Relaxed structures: Zr6NiTe2

Biaxial strain was applied to Zr6NiTe2 in the (10-10) plane. Positive strain is tensile. Indices refer to the conventional cell of the ordered crystal (P-62m). The atoms and the rest of the lattice relaxed, so that the only stress is the imposed one.

Zr6NiTe2 (P-62m), relaxed in rSCAN (VASP):
{"group": "P-62m", "cell": {"a": 7.703, "c": 3.711}, "sites": [["Ni", "1b", 0, 0, 0.5], ["Te", "2c", "1/3", "2/3", 0], ["Zr", "3f", 0, 0.238, 0], ["Zr", "3g", 0, 0.5927, 0.5]]}

Zr6NiTe2 (P-62m), -0.8% biaxial strain in the (10-10) plane, relaxed in LDA (VASP):
{"group": "Amm2", "cell": {"a": 3.606, "b": 13.244, "c": 7.536}, "sites": [["Ni", "2b", 0.5, 0, 0.9998], ["Te", "4d", 0, 0.1668, 0.5002], ["Zr", "2a", 0, 0, 0.7594], ["Zr", "2b", 0.5, 0, 0.4068], ["Zr", "4d", 0, 0.1198, 0.1194], ["Zr", "4e", 0.5, 0.2033, 0.7974]]}

Zr6NiTe2 (P-62m), -1.6% biaxial strain in the (10-10) plane, relaxed in LDA (VASP):
{"group": "Amm2", "cell": {"a": 3.577, "b": 13.332, "c": 7.476}, "sites": [["Ni", "2b", 0.5, 0, 0.9997], ["Te", "4d", 0, 0.1668, 0.5004], ["Zr", "2a", 0, 0, 0.7582], ["Zr", "2b", 0.5, 0, 0.4068], ["Zr", "4d", 0, 0.12, 0.1191], ["Zr", "4e", 0.5, 0.2032, 0.7982]]}

Zr6NiTe2 (P-62m), -2.4% biaxial strain in the (10-10) plane, relaxed in LDA (VASP):
{"group": "Amm2", "cell": {"a": 3.548, "b": 13.425, "c": 7.415}, "sites": [["Ni", "2b", 0.5, 0, 0.9997], ["Te", "4d", 0, 0.1668, 0.5005], ["Zr", "2a", 0, 0, 0.7569], ["Zr", "2b", 0.5, 0, 0.4066], ["Zr", "4d", 0, 0.1202, 0.1188], ["Zr", "4e", 0.5, 0.2032, 0.7991]]}

Zr6NiTe2 (P-62m), -2.4% biaxial strain in the (10-10) plane, relaxed in rSCAN (VASP):
{"group": "Amm2", "cell": {"a": 3.622, "b": 13.598, "c": 7.518}, "sites": [["Ni", "2b", 0.5, 0, 0.9997], ["Te", "4d", 0, 0.1669, 0.5003], ["Zr", "2a", 0, 0, 0.7583], ["Zr", "2b", 0.5, 0, 0.4082], ["Zr", "4d", 0, 0.1195, 0.1183], ["Zr", "4e", 0.5, 0.2037, 0.7982]]}

Zr6NiTe2 (P-62m), -2.4% biaxial strain in the (10-10) plane, other dimensions held, relaxed in LDA (VASP):
{"group": "Amm2", "cell": {"a": 3.548, "b": 13.159, "c": 7.415}, "sites": [["Ni", "2b", 0.5, 0, 0.9998], ["Te", "4d", 0, 0.1668, 0.5003], ["Zr", "2a", 0, 0, 0.7577], ["Zr", "2b", 0.5, 0, 0.4068], ["Zr", "4d", 0, 0.1205, 0.1196], ["Zr", "4e", 0.5, 0.2033, 0.798]]}
